Relaxed structures: In4P3As

In In4P3As, one As atom in 4 was replaced by S or Se. All runs used one cell of 32 atoms, in which the atoms and the lattice relaxed.

S substituting for As in In4P3As (Pmm2), 1 in 4, relaxed in r2SCAN:
{"group": "Fmm2", "cell": {"a": 16.85, "b": 16.877, "c": 11.949}, "sites": [["As", "4a", 0, 0, 0.2498], ["As", "8d", 0.2486, 0, 0.7486], ["In", "8c", 0, 0.1285, 0.1242], ["In", "8c", 0, 0.1286, 0.6216], ["In", "8d", 0.1253, 0, 0.8824], ["In", "8d", 0.1257, 0, 0.38], ["In", "16e", 0.1253, 0.2495, 0.3735], ["In", "16e", 0.2495, 0.1282, 0.1227], ["P", "8b", 0.25, 0.25, 0.25], ["P", "8c", 0, 0.2488, 0.7513], ["P", "16e", 0.1239, 0.1271, 0.9994], ["P", "16e", 0.1253, 0.1258, 0.5004], ["S", "4a", 0, 0, 0.7499]]}

S substituting for As in In4P3As (Pmm2), 1 in 4, relaxed in PBEsol:
{"group": "Fmm2", "cell": {"a": 16.763, "b": 16.787, "c": 11.892}, "sites": [["As", "4a", 0, 0, 0.2498], ["As", "8d", 0.2486, 0, 0.7484], ["In", "8c", 0, 0.1286, 0.6216], ["In", "8c", 0, 0.1288, 0.1241], ["In", "8d", 0.1253, 0, 0.8824], ["In", "8d", 0.1258, 0, 0.3803], ["In", "16e", 0.1252, 0.2495, 0.3736], ["In", "16e", 0.2494, 0.1283, 0.1224], ["P", "8b", 0.25, 0.25, 0.2501], ["P", "8c", 0, 0.2488, 0.7514], ["P", "16e", 0.1239, 0.1272, 0.9994], ["P", "16e", 0.1253, 0.1259, 0.5005], ["S", "4a", 0, 0, 0.7498]]}

S substituting for As in In4P3As (Pmm2), 1 in 4, relaxed in HSE06:
{"group": "Fmm2", "cell": {"a": 16.824, "b": 16.875, "c": 11.943}, "sites": [["As", "4a", 0, 0, 0.2497], ["As", "8d", 0.2486, 0, 0.7485], ["In", "8c", 0, 0.1285, 0.1242], ["In", "8c", 0, 0.1288, 0.6217], ["In", "8d", 0.1254, 0, 0.8825], ["In", "8d", 0.1256, 0, 0.3802], ["In", "16e", 0.1252, 0.2496, 0.3736], ["In", "16e", 0.2495, 0.1283, 0.1227], ["P", "8b", 0.25, 0.25, 0.25], ["P", "8c", 0, 0.2488, 0.751], ["P", "16e", 0.124, 0.127, 0.9993], ["P", "16e", 0.1252, 0.1259, 0.5004], ["S", "4a", 0, 0, 0.7497]]}

Se substituting for As in In4P3As (Pmm2), 1 in 4, relaxed in r2SCAN:
{"group": "Fmm2", "cell": {"a": 16.891, "b": 16.918, "c": 11.976}, "sites": [["As", "4a", 0, 0, 0.2499], ["As", "8d", 0.2497, 0, 0.7485], ["In", "8c", 0, 0.1279, 0.1241], ["In", "8c", 0, 0.1327, 0.6176], ["In", "8d", 0.1252, 0, 0.3801], ["In", "8d", 0.1294, 0, 0.8864], ["In", "16e", 0.1254, 0.2498, 0.3731], ["In", "16e", 0.2498, 0.1284, 0.1231], ["P", "8b", 0.25, 0.25, 0.2501], ["P", "8c", 0, 0.2499, 0.7513], ["P", "16e", 0.1244, 0.1276, 0.0004], ["P", "16e", 0.1258, 0.1263, 0.4994], ["Se", "4a", 0, 0, 0.7497]]}

Se substituting for As in In4P3As (Pmm2), 1 in 4, relaxed in PBEsol:
{"group": "Fmm2", "cell": {"a": 16.81, "b": 16.836, "c": 11.919}, "sites": [["As", "4a", 0, 0, 0.2499], ["As", "8d", 0.2497, 0, 0.7483], ["In", "8c", 0, 0.1281, 0.124], ["In", "8c", 0, 0.1326, 0.6178], ["In", "8d", 0.1253, 0, 0.3804], ["In", "8d", 0.1292, 0, 0.8863], ["In", "16e", 0.1254, 0.2498, 0.3731], ["In", "16e", 0.2497, 0.1286, 0.123], ["P", "8b", 0.25, 0.25, 0.2502], ["P", "8c", 0, 0.2499, 0.7514], ["P", "16e", 0.1244, 0.1277, 0.0004], ["P", "16e", 0.1259, 0.1264, 0.4994], ["Se", "4a", 0, 0, 0.7496]]}

Se substituting for As in In4P3As (Pmm2), 1 in 4, relaxed in HSE06:
{"group": "Fmm2", "cell": {"a": 16.871, "b": 16.924, "c": 11.972}, "sites": [["As", "4a", 0, 0, 0.2498], ["As", "8d", 0.2496, 0, 0.7485], ["In", "8c", 0, 0.1278, 0.1242], ["In", "8c", 0, 0.1326, 0.6179], ["In", "8d", 0.1251, 0, 0.3803], ["In", "8d", 0.1292, 0, 0.8864], ["In", "16e", 0.1255, 0.2499, 0.373], ["In", "16e", 0.2499, 0.1286, 0.1233], ["P", "8b", 0.25, 0.25, 0.25], ["P", "8c", 0, 0.2499, 0.751], ["P", "16e", 0.1245, 0.1275, 0.0003], ["P", "16e", 0.1257, 0.1264, 0.4994], ["Se", "4a", 0, 0, 0.7495]]}
